Relaxed structures: AlBNAs

Films of AlBNAs with (11-20) faces were cut to different thicknesses. Each has the bulk's composition, and bare surfaces. Indices refer to the conventional cell of the ordered crystal (R3m). The in-plane lattice was held at the bulk's, and all atoms relaxed.

The (11-20) surface of AlBNAs (R3m), 4.9 Å film, relaxed in PBEsol (VASP):
12
Lattice="5.7344 0.0015 0 -1.842 5.3171 0 0 0 16.251" pbc="T T F"
As 2.645 1.968 6.187
N -0.581 4.641 6.633
Al -0.809 2.817 6.72
B 0.657 5.309 6.719
Al 0.347 0.08 8.125
N 0.251 1.993 8.125
B 1.746 2.471 8.125
As 1.983 4.542 8.125
Al -0.809 2.817 9.531
B 0.657 5.309 9.532
N -0.581 4.641 9.618
As 2.645 1.968 10.064

The (11-20) surface of AlBNAs (R3m), 6.5 Å film, relaxed in PBEsol (VASP):
16
Lattice="5.7344 0.0015 0 -1.842 5.3171 0 0 0 17.8765" pbc="T T F"
As 2.634 1.949 6.134
N -0.603 4.636 6.708
B 2.482 0.002 6.758
Al -0.885 2.817 6.818
B 1.734 2.504 8.033
Al 0.332 0.115 8.124
N 0.254 2.03 8.125
As 1.941 4.56 8.132
As 2.862 1.902 9.744
Al -0.589 2.773 9.752
N -0.667 4.689 9.752
B 0.813 5.162 9.843
Al 0.036 0.159 11.059
B 1.561 2.661 11.118
N 0.318 1.978 11.168
As 1.713 4.607 11.742

The (11-20) surface of AlBNAs (R3m), 8.1 Å film, relaxed in PBEsol (VASP):
20
Lattice="5.7344 0.0015 0 -1.842 5.3171 0 0 0 19.502" pbc="T T F"
As 2.602 1.956 6.145
B 2.444 0.001 6.737
N -0.638 4.635 6.717
Al -0.903 2.813 6.826
B 1.728 2.511 8.052
As 1.935 4.564 8.067
Al 0.317 0.106 8.162
N 0.237 2.025 8.159
As 2.824 1.932 9.751
Al -0.557 2.783 9.751
N -0.654 4.72 9.751
B 0.823 5.195 9.751
Al 0.317 0.106 11.34
N 0.237 2.025 11.343
As 1.935 4.564 11.435
B 1.728 2.511 11.45
Al -0.903 2.813 12.676
B 2.444 0.001 12.765
N -0.638 4.635 12.785
As 2.602 1.956 13.357

The (11-20) surface of AlBNAs (R3m), 9.8 Å film, relaxed in PBEsol (VASP):
24
Lattice="5.7344 0.0015 0 -1.842 5.3171 0 0 0 21.1275" pbc="T T F"
As 2.581 1.953 6.128
B 2.427 0.006 6.746
N -0.654 4.633 6.744
Al -0.932 2.812 6.845
B 1.705 2.512 8.032
As 1.92 4.563 8.068
Al 0.3 0.106 8.184
N 0.219 2.025 8.172
As 2.826 1.935 9.696
Al -0.568 2.775 9.781
N -0.661 4.713 9.784
B 0.828 5.202 9.761
Al 0.353 0.117 11.347
N 0.26 2.055 11.343
B 1.749 2.543 11.367
As 1.905 4.594 11.432
Al -0.621 2.765 12.944
N -0.702 4.684 12.956
As 2.841 1.905 13.059
B 0.784 5.171 13.096
Al -0.011 0.154 14.282
N 0.267 1.975 14.383
B 1.506 2.665 14.382
As 1.66 4.611 14.999
